Relaxed structures: YLu3Ni4Sb4

Hydrostatic pressure was applied to YLu3Ni4Sb4. The atoms and the lattice relaxed at each pressure.

YLu3Ni4Sb4 (P-43m), at 3 GPa, relaxed in r2SCAN:
{"group": "P-43m", "cell": {"a": 6.195}, "sites": [["Lu", "3d", 0, 0, 0.5], ["Ni", "4e", 0.2479, 0.2479, 0.2479], ["Sb", "1a", 0, 0, 0], ["Sb", "3c", 0, 0.5, 0.5], ["Y", "1b", 0.5, 0.5, 0.5]]}

YLu3Ni4Sb4 (P-43m), at 3 GPa, relaxed in PBEsol:
{"group": "P-43m", "cell": {"a": 6.146}, "sites": [["Lu", "3d", 0, 0, 0.5], ["Ni", "4e", 0.2482, 0.2482, 0.2482], ["Sb", "1a", 0, 0, 0], ["Sb", "3c", 0, 0.5, 0.5], ["Y", "1b", 0.5, 0.5, 0.5]]}

YLu3Ni4Sb4 (P-43m), at 3 GPa, relaxed in r2SCAN+rVV10:
{"group": "P-43m", "cell": {"a": 6.171}, "sites": [["Lu", "3d", 0, 0, 0.5], ["Ni", "4e", 0.2479, 0.2479, 0.2479], ["Sb", "1a", 0, 0, 0], ["Sb", "3c", 0, 0.5, 0.5], ["Y", "1b", 0.5, 0.5, 0.5]]}

YLu3Ni4Sb4 (P-43m), at 6 GPa, relaxed in r2SCAN:
{"group": "P-43m", "cell": {"a": 6.145}, "sites": [["Lu", "3d", 0, 0, 0.5], ["Ni", "4e", 0.248, 0.248, 0.248], ["Sb", "1a", 0, 0, 0], ["Sb", "3c", 0, 0.5, 0.5], ["Y", "1b", 0.5, 0.5, 0.5]]}

YLu3Ni4Sb4 (P-43m), at 6 GPa, relaxed in PBEsol:
{"group": "P-43m", "cell": {"a": 6.098}, "sites": [["Lu", "3d", 0, 0, 0.5], ["Ni", "4e", 0.2483, 0.2483, 0.2483], ["Sb", "1a", 0, 0, 0], ["Sb", "3c", 0, 0.5, 0.5], ["Y", "1b", 0.5, 0.5, 0.5]]}

YLu3Ni4Sb4 (P-43m), at 6 GPa, relaxed in r2SCAN+rVV10:
{"group": "P-43m", "cell": {"a": 6.123}, "sites": [["Lu", "3d", 0, 0, 0.5], ["Ni", "4e", 0.248, 0.248, 0.248], ["Sb", "1a", 0, 0, 0], ["Sb", "3c", 0, 0.5, 0.5], ["Y", "1b", 0.5, 0.5, 0.5]]}

YLu3Ni4Sb4 (P-43m), at 9 GPa, relaxed in r2SCAN:
{"group": "P-43m", "cell": {"a": 6.1}, "sites": [["Lu", "3d", 0, 0, 0.5], ["Ni", "4e", 0.2481, 0.2481, 0.2481], ["Sb", "1a", 0, 0, 0], ["Sb", "3c", 0, 0.5, 0.5], ["Y", "1b", 0.5, 0.5, 0.5]]}

YLu3Ni4Sb4 (P-43m), at 9 GPa, relaxed in PBEsol:
{"group": "P-43m", "cell": {"a": 6.054}, "sites": [["Lu", "3d", 0, 0, 0.5], ["Ni", "4e", 0.2484, 0.2484, 0.2484], ["Sb", "1a", 0, 0, 0], ["Sb", "3c", 0, 0.5, 0.5], ["Y", "1b", 0.5, 0.5, 0.5]]}

YLu3Ni4Sb4 (P-43m), at 9 GPa, relaxed in r2SCAN+rVV10:
{"group": "P-43m", "cell": {"a": 6.079}, "sites": [["Lu", "3d", 0, 0, 0.5], ["Ni", "4e", 0.2481, 0.2481, 0.2481], ["Sb", "1a", 0, 0, 0], ["Sb", "3c", 0, 0.5, 0.5], ["Y", "1b", 0.5, 0.5, 0.5]]}

YLu3Ni4Sb4 (P-43m), at 12 GPa, relaxed in r2SCAN:
{"group": "P-43m", "cell": {"a": 6.058}, "sites": [["Lu", "3d", 0, 0, 0.5], ["Ni", "4e", 0.2482, 0.2482, 0.2482], ["Sb", "1a", 0, 0, 0], ["Sb", "3c", 0, 0.5, 0.5], ["Y", "1b", 0.5, 0.5, 0.5]]}

YLu3Ni4Sb4 (P-43m), at 12 GPa, relaxed in r2SCAN+rVV10:
{"group": "P-43m", "cell": {"a": 6.039}, "sites": [["Lu", "3d", 0, 0, 0.5], ["Ni", "4e", 0.2482, 0.2482, 0.2482], ["Sb", "1a", 0, 0, 0], ["Sb", "3c", 0, 0.5, 0.5], ["Y", "1b", 0.5, 0.5, 0.5]]}
